Relaxed structures: MoP

In MoP, every Mo atom was replaced by Nb, Ta or W. Each began in the structure of MoP, and the atoms and the lattice relaxed within its symmetry.

MoP (P-6m2), relaxed in revTPSS (VASP):
{"group": "P-6m2", "cell": {"a": 3.208, "c": 3.193}, "sites": [["Mo", "1e", "2/3", "1/3", 0], ["P", "1b", 0, 0, 0.5]]}

MoP (P-6m2), relaxed in vdW-DF-C09 (SIESTA):
{"group": "P-6m2", "cell": {"a": 3.221, "c": 3.198}, "sites": [["Mo", "1e", "2/3", "1/3", 0], ["P", "1b", 0, 0, 0.5]]}

NbP (P-6m2), relaxed in vdW-DF-C09 (SIESTA):
{"group": "P-6m2", "cell": {"a": 3.304, "c": 3.337}, "sites": [["Nb", "1e", "2/3", "1/3", 0], ["P", "1b", 0, 0, 0.5]]}

TaP (P-6m2), relaxed in vdW-DF-C09 (SIESTA):
{"group": "P-6m2", "cell": {"a": 3.292, "c": 3.331}, "sites": [["P", "1b", 0, 0, 0.5], ["Ta", "1e", "2/3", "1/3", 0]]}

WP (P-6m2), relaxed in revTPSS (VASP):
{"group": "P-6m2", "cell": {"a": 3.209, "c": 3.209}, "sites": [["P", "1b", 0, 0, 0.5], ["W", "1e", "2/3", "1/3", 0]]}

WP (P-6m2), relaxed in vdW-DF-C09 (SIESTA):
{"group": "P-6m2", "cell": {"a": 3.227, "c": 3.214}, "sites": [["P", "1b", 0, 0, 0.5], ["W", "1e", "2/3", "1/3", 0]]}

TaP (P-6m2), held on the lattice of MoP, relaxed in vdW-DF-C09 (SIESTA):
{"group": "P-6m2", "cell": {"a": 3.221, "c": 3.197}, "sites": [["P", "1b", 0, 0, 0.5], ["Ta", "1e", "2/3", "1/3", 0]]}
